CsMnNiF5 (C2/c)

The starting structure is that of CsPdNiF5 (Imma), with Pd replaced by Mn.

Method
VASP relaxed the atoms and the lattice in PBE+U, with PBE PAW potentials (F, Mn_pv, Ni_pv, Cs_sv), a 520 eV cutoff, Gaussian smearing of 0.05 eV, U = 3.9 eV on Mn d, U = 6.2 eV on Ni d and 4×4×4 k-points along the computed cell's own vectors. r2SCAN was run once at that geometry, with no U, from the same starting spins. The spins are collinear and spin–orbit coupling is left out, so no moment has an orbital part. An atom's moment is the part within a sphere round it, so the atoms' moments needn't add up to the cell's. In a test, such moments on V to Ni lay typically 0.2 to 0.4 μB from measured ordered moments. In a test, a search of spin orders like the one below ended with antiparallel spins for three in four known antiferromagnets, and with parallel ones for seven in eight ferromagnets.

Computing times, on virtual CPUs of a shared server
Method | k-points | Work | Runs | Total CPU time
PBE+U (VASP) | 4×4×4 | 1 cell of 16 atoms, relaxed | 24 | 23 h
r2SCAN (VASP) | 4×4×4 | 1 cell of 16 atoms, fixed geometry | 1 | 1.8 h
A total includes any relaxation, mostly from another method's geometry, and further runs for band edges, spin states, other properties or references, whose cells and meshes can differ.

A machine-learned potential finds that the relaxed structure, once disturbed, distorts and gains about 74 meV per atom or more. The PBE+U formation energy is against the pure elements, each relaxed by the same method but with no U on Mn or Ni. It includes the fitted corrections of Wang et al. (2021) that the Materials Project uses: −0.462 eV for each F, −1.668 eV for each Mn and −2.541 eV for each Ni. In a test on known compounds, such values lay typically 0.05 eV per atom from measured enthalpies, and over 0.18 in one case of ten. It doesn't show whether the crystal is stable against other compounds.

Structure
The crystal is monoclinic (C2/c). Its 16-atom cell in POSCAR format:
CsMnNiF5
1.0
-2.9092 3.3089 5.2779
2.909 -3.3081 5.2785
3.8177 4.1038 -5.2784
F Mn Ni Cs
10 2 2 2
Direct
0.0324 0.6408 0.8351
0.1155 0.0823 0.8418
0.7405 0.2737 0.6582
0.3058 0.1973 0.6649
0.9676 0.3592 0.1649
0.8845 0.9177 0.1582
0.3192 0.0692 0.25
0.6808 0.9308 0.75
0.6942 0.8027 0.3351
0.2595 0.7263 0.3418
0 0 0.5
0 0.5 0
0.5 0 0.5
0 0 0
0.3957 0.6457 0.75
0.6043 0.3543 0.25

Spin moments in μB, in the same order of atoms:
PBE+U: −0.04 −0.01 0.01 0.04 −0.04 −0.01 0.00 0.00 0.04 0.01 4.66 −4.66 1.84 −1.84 0.00 0.00
r2SCAN: −0.06 −0.01 0.01 0.06 −0.06 −0.01 0.00 0.00 0.06 0.01 4.59 −4.59 1.75 −1.75 0.00 0.00

Results
Net spin moment of the 16-atom cell: PBE+U gives 0.00 μB, r2SCAN gives 0.00 μB
Formation energy: PBE+U gives −2.704 eV/atom
Volume: PBE+U gives 16.21 Å³ per atom

In PBE+U the state given has antiparallel spins that cancel, and a gap at the computed k-points. Its spins started with sizes of 5 μB on Mn and 3 μB on Ni. The crystal was first relaxed from a start with parallel spins, and two other patterns of signs were then tried at that geometry. The lower lay 28 meV per atom of Mn or Ni below the first state, so it was relaxed in its turn and is the one given. The first had parallel spins, with a net moment of 14.00 μB for this cell. An order that wasn't tried may lie lower. The relaxation kept the symmetry of the atoms and their starting spins. Any distortions of under 0.02 Å were then averaged out. The crystal started in the space group Imma and ended in C2/c. That change may belong to this one state at 0 K, and need not be seen in a sample.